Relaxed structures: Cu4Ge2Se3S3

The Cu and Ge atoms of Cu4Ge2Se3S3 were arranged in different patterns on the sites that they share. All patterns used one cell of 12 atoms with 6 of these sites, and the atoms and the lattice relaxed.

Cu4Ge2Se3S3 (Pmm2), Pmm2 order with 56% unlike pairs, relaxed in r2SCAN (VASP):
{"group": "Pmm2", "cell": {"a": 3.871, "b": 11.394, "c": 5.412}, "sites": [["Cu", "2g", 0, 0.3338, 0.973], ["Cu", "2h", 0.5, 0.1689, 0.5286], ["Ge", "1a", 0, 0, 0.9644], ["Ge", "1d", 0.5, 0.5, 0.4763], ["S", "1b", 0, 0.5, 0.7363], ["S", "2g", 0, 0.1655, 0.7415], ["Se", "1c", 0.5, 0, 0.2464], ["Se", "2h", 0.5, 0.3278, 0.2376]]}

Cu4Ge2Se3S3 (Pmm2), Pmm2 order with 56% unlike pairs, relaxed in PBEsol (GPAW):
{"group": "Pmm2", "cell": {"a": 3.867, "b": 11.353, "c": 5.373}, "sites": [["Cu", "2g", 0, 0.3337, 0.9744], ["Cu", "2h", 0.5, 0.1687, 0.5274], ["Ge", "1a", 0, 0, 0.965], ["Ge", "1d", 0.5, 0.5, 0.4787], ["S", "1b", 0, 0.5, 0.7404], ["S", "2g", 0, 0.1675, 0.7385], ["Se", "1c", 0.5, 0, 0.2504], ["Se", "2h", 0.5, 0.3264, 0.2349]]}

Cu4Ge2Se3S3 (Pmm2), Pmm2 order with 50% unlike pairs, relaxed in r2SCAN (VASP):
{"group": "Pmm2", "cell": {"a": 3.992, "b": 11.504, "c": 5.259}, "sites": [["Cu", "1b", 0, 0.5, 0.9778], ["Cu", "1c", 0.5, 0, 0.5609], ["Cu", "2g", 0, 0.1624, 0.9935], ["Ge", "2h", 0.5, 0.3246, 0.5154], ["S", "1a", 0, 0, 0.7612], ["S", "2g", 0, 0.3312, 0.7571], ["Se", "1d", 0.5, 0.5, 0.2402], ["Se", "2h", 0.5, 0.1597, 0.2483]]}

Cu4Ge2Se3S3 (Pmm2), Pmm2 order with 50% unlike pairs, relaxed in PBEsol (GPAW):
{"group": "Pmm2", "cell": {"a": 3.985, "b": 11.48, "c": 5.206}, "sites": [["Cu", "1b", 0, 0.5, 0.9785], ["Cu", "1c", 0.5, 0, 0.5607], ["Cu", "2g", 0, 0.1632, 0.9936], ["Ge", "2h", 0.5, 0.324, 0.5154], ["S", "1a", 0, 0, 0.7607], ["S", "2g", 0, 0.3306, 0.7614], ["Se", "1d", 0.5, 0.5, 0.2366], ["Se", "2h", 0.5, 0.1567, 0.2458]]}

Cu4Ge2Se3S3 (Pm), unstable to distortion according to a learned potential, relaxed in PBEsol (GPAW):
{"group": "Pm", "cell": {"a": 5.323, "b": 3.634, "c": 13.042, "beta": 101.03}, "sites": [["Cu", "1a", 0.0385, 0, 0.9938], ["Cu", "1a", 0.9239, 0, 0.7001], ["Cu", "1b", 0.4313, 0.5, 0.8408], ["Cu", "1b", 0.5747, 0.5, 0.1383], ["Ge", "1a", 0.2196, 0, 0.3079], ["Ge", "1b", 0.3374, 0.5, 0.5217], ["S", "1a", 0.0707, 0, 0.5511], ["S", "1a", 0.2038, 0, 0.8492], ["S", "1a", 0.3326, 0, 0.1401], ["Se", "1b", 0.6394, 0.5, 0.6979], ["Se", "1b", 0.7624, 0.5, 0.9907], ["Se", "1b", 0.8968, 0.5, 0.2913]]}
